Relaxed structures: Ta3WVC5

Biaxial strain was applied to Ta3WVC5 in the (001) plane. Positive strain is tensile. Indices refer to the conventional cell of the ordered crystal (Imm2). The atoms and the rest of the lattice relaxed, so that the only stress is the imposed one.

Ta3WVC5 (Imm2), -1% biaxial strain in the (001) plane, relaxed in PBEsol (VASP):
{"group": "Imm2", "cell": {"a": 3.058, "b": 4.329, "c": 15.58}, "sites": [["C", "2b", 0, 0.5, 0.0001], ["C", "2b", 0, 0.5, 0.1996], ["C", "2b", 0, 0.5, 0.4006], ["C", "2b", 0, 0.5, 0.6033], ["C", "2b", 0, 0.5, 0.796], ["Ta", "2a", 0, 0, 0.3989], ["Ta", "2a", 0, 0, 0.6017], ["Ta", "2a", 0, 0, 0.7973], ["V", "2a", 0, 0, 0.2012], ["W", "2a", 0, 0, 0.0014]]}

Ta3WVC5 (Imm2), +1% biaxial strain in the (001) plane, relaxed in PBEsol (VASP):
{"group": "Imm2", "cell": {"a": 3.12, "b": 4.416, "c": 15.361}, "sites": [["C", "2b", 0, 0.5, 0.1997], ["C", "2b", 0, 0.5, 0.4012], ["C", "2b", 0, 0.5, 0.6031], ["C", "2b", 0, 0.5, 0.7961], ["C", "2b", 0, 0.5, 0], ["Ta", "2a", 0, 0, 0.3986], ["Ta", "2a", 0, 0, 0.6014], ["Ta", "2a", 0, 0, 0.798], ["V", "2a", 0, 0, 0.1999], ["W", "2a", 0, 0, 0.0021]]}

Ta3WVC5 (Imm2), +2% biaxial strain in the (001) plane, relaxed in PBEsol (VASP):
{"group": "Imm2", "cell": {"a": 3.151, "b": 4.46, "c": 15.26}, "sites": [["C", "2b", 0, 0.5, 0.1997], ["C", "2b", 0, 0.5, 0.4014], ["C", "2b", 0, 0.5, 0.603], ["C", "2b", 0, 0.5, 0.7961], ["C", "2b", 0, 0.5, 0.9999], ["Ta", "2a", 0, 0, 0.3984], ["Ta", "2a", 0, 0, 0.6013], ["Ta", "2a", 0, 0, 0.7982], ["V", "2a", 0, 0, 0.1995], ["W", "2a", 0, 0, 0.0025]]}

Ta3WVC5 (Imm2), +2% biaxial strain in the (001) plane, other dimensions held, relaxed in PBEsol (VASP):
{"group": "Imm2", "cell": {"a": 3.151, "b": 4.46, "c": 15.468}, "sites": [["C", "2b", 0, 0.5, 0.1996], ["C", "2b", 0, 0.5, 0.4011], ["C", "2b", 0, 0.5, 0.6027], ["C", "2b", 0, 0.5, 0.7964], ["C", "2b", 0, 0.5, 0], ["Ta", "2a", 0, 0, 0.3988], ["Ta", "2a", 0, 0, 0.6014], ["Ta", "2a", 0, 0, 0.7979], ["V", "2a", 0, 0, 0.2], ["W", "2a", 0, 0, 0.0021]]}
